Relaxed structures: Ti2VC3

In Ti2VC3, every V atom was replaced by Zr or Hf. Each began in the structure of Ti2VC3, and the atoms and the lattice relaxed within its symmetry.

Ti2VC3 (I4/mmm), relaxed in PBE (Quantum ESPRESSO):
{"group": "I4/mmm", "cell": {"a": 3.025, "c": 12.789}, "sites": [["C", "2b", 0, 0, 0.5], ["C", "4e", 0, 0, 0.1635], ["Ti", "4e", 0, 0, 0.3343], ["V", "2a", 0, 0, 0]]}

Ti2ZrC3 (I4/mmm), held on the lattice of Ti2VC3, relaxed in PBEsol (VASP):
{"group": "I4/mmm", "cell": {"a": 2.997, "c": 12.676}, "sites": [["C", "2b", 0, 0, 0.5], ["C", "4e", 0, 0, 0.1716], ["Ti", "4e", 0, 0, 0.3306], ["Zr", "2a", 0, 0, 0]]}
